Orthorhombic Co2InSn2Pb from first principles

Co2InSn2Pb was modelled from CoSn2 (I4/mcm) by making a 1 + 1 superlattice of Sn and In (001) planes, then replacing 50% of the In by Pb in an ordered pattern.

How was it computed?
Our DFT code relaxed the cell in r2SCAN, with our DFT code's soft PAW datasets, plane waves to 500 eV, Gaussian smearing of 0.1 eV. That geometry also served for the hybrid HSE06 (our DFT code). A copy was also relaxed with PBEsol (our DFT code).

Computing times, on virtual CPUs of a shared AMD EPYC server
Method | k-points | One run
r2SCAN (our DFT code) | 6×5×5 | 86 s on 1 CPU
r2SCAN (VASP) | 6×5×5 | not given
PBEsol (our DFT code) | 6×5×5 | 53 s on 1 CPU
r2SCAN+rVV10 (our DFT code) | 6×5×5 | 68 s on 1 CPU
HSE06 (our DFT code) | 6×5×5 | 73 s on 8 CPUs
One run is the wall time to compute the 12-atom cell from scratch, at fixed geometry with those k-points, plus any analysis of its bands, orbitals and charges, which differs between methods.

The properties listed below are for a state with no moment on Co. HSE06 tends to make a metal's bands too wide and its moments too large, so a GGA is often nearer to measurement. The density of states is a broadened average over interpolated bands, and can be 20% or more from the value at the Fermi level itself.

What does the calculation predict?
Property | Method and value
Formation energy (eV/atom) | r2SCAN gives 0.179, PBEsol gives 0.001
Volume per atom (Å³) | r2SCAN gives 18.71, PBEsol gives 18.32
Density of states within 0.4 eV of E_F (states/eV per atom) | r2SCAN gives 0.68, HSE06 gives 0.39, PBEsol gives 0.75

It has no band gap in r2SCAN, and the states at the Fermi level are mainly Co d. It has none in HSE06 either.

What is known of its stability?
At 0 K, PBEsol finds no imaginary vibration at the zone centre. In r2SCAN it is unstable against its elements.

Where are the atoms?
The crystal is orthorhombic (Cmmm). Its primitive cell in extended XYZ format, in Å:
12
Lattice="0 0 5.5114 6.3819 -0.0024 0 -0.0024 6.3819 0" pbc="T T T"
Co 0 0 1.455
Co 3.19 3.19 4.057
Co 3.19 3.19 1.455
Co 0 0 4.057
Pb 5.244 2.052 0
Pb 1.135 4.328 0
Sn 2.163 5.355 2.756
Sn 4.216 1.024 2.756
Sn 1.058 2.132 2.756
Sn 5.322 4.247 2.756
In 4.324 5.246 0
In 2.056 1.134 0